Relaxed structures: Mo3ReS8

A uniaxial stress strained Mo3ReS8 along [100]. Positive strain is tensile. Indices refer to the conventional cell of the ordered crystal (Pmm2). On the hexagonal axes of the simpler crystal in which Mo and Re aren't told apart, [100] is of the type <11-20>. The atoms and the rest of the lattice relaxed, so that the only stress is the imposed one.

Mo3ReS8 (Pmm2), -3% uniaxial strain along [100], relaxed in PBE+D3(BJ) (GPAW):
{"group": "Pmm2", "cell": {"a": 3.038, "b": 12.123, "c": 5.483}, "sites": [["Mo", "1a", 0, 0, 0.8333], ["Mo", "1c", 0.5, 0, 0.3329], ["Mo", "1d", 0.5, 0.5, 0.6863], ["Re", "1b", 0, 0.5, 0.1469], ["S", "2g", 0, 0.1307, 0.1641], ["S", "2g", 0, 0.3636, 0.8353], ["S", "2h", 0.5, 0.1305, 0.6637], ["S", "2h", 0.5, 0.3738, 0.3371]]}

Mo3ReS8 (Pmm2), -1.5% uniaxial strain along [100], relaxed in PBE+D3(BJ) (GPAW):
{"group": "Pmm2", "cell": {"a": 3.085, "b": 12.08, "c": 5.466}, "sites": [["Mo", "1a", 0, 0, 0.8338], ["Mo", "1c", 0.5, 0, 0.3334], ["Mo", "1d", 0.5, 0.5, 0.6853], ["Re", "1b", 0, 0.5, 0.1473], ["S", "2g", 0, 0.1307, 0.1657], ["S", "2g", 0, 0.3641, 0.8338], ["S", "2h", 0.5, 0.1305, 0.6653], ["S", "2h", 0.5, 0.3739, 0.3354]]}

Mo3ReS8 (Pmm2), +1.5% uniaxial strain along [100], relaxed in PBE+D3(BJ) (GPAW):
{"group": "Pmm2", "cell": {"a": 3.179, "b": 11.995, "c": 5.431}, "sites": [["Mo", "1a", 0, 0, 0.8348], ["Mo", "1c", 0.5, 0, 0.3343], ["Mo", "1d", 0.5, 0.5, 0.6828], ["Re", "1b", 0, 0.5, 0.1487], ["S", "2g", 0, 0.1305, 0.1688], ["S", "2g", 0, 0.3653, 0.8307], ["S", "2h", 0.5, 0.1304, 0.6686], ["S", "2h", 0.5, 0.3743, 0.3316]]}

Mo3ReS8 (Pmm2), +3% uniaxial strain along [100], relaxed in PBE+D3(BJ) (GPAW):
{"group": "Pmm2", "cell": {"a": 3.226, "b": 11.956, "c": 5.413}, "sites": [["Mo", "1a", 0, 0, 0.8353], ["Mo", "1c", 0.5, 0, 0.3348], ["Mo", "1d", 0.5, 0.5, 0.6807], ["Re", "1b", 0, 0.5, 0.1505], ["S", "2g", 0, 0.1304, 0.1705], ["S", "2g", 0, 0.3662, 0.8294], ["S", "2h", 0.5, 0.1303, 0.6703], ["S", "2h", 0.5, 0.3746, 0.3292]]}

Mo3ReS8 (Pmm2), +3% uniaxial strain along [100], other dimensions held, relaxed in PBE+D3(BJ) (GPAW):
{"group": "Pmm2", "cell": {"a": 3.226, "b": 12.037, "c": 5.449}, "sites": [["Mo", "1a", 0, 0, 0.8351], ["Mo", "1c", 0.5, 0, 0.3346], ["Mo", "1d", 0.5, 0.5, 0.681], ["Re", "1b", 0, 0.5, 0.1506], ["S", "2g", 0, 0.1293, 0.1698], ["S", "2g", 0, 0.3675, 0.8302], ["S", "2h", 0.5, 0.1293, 0.6696], ["S", "2h", 0.5, 0.3758, 0.3297]]}
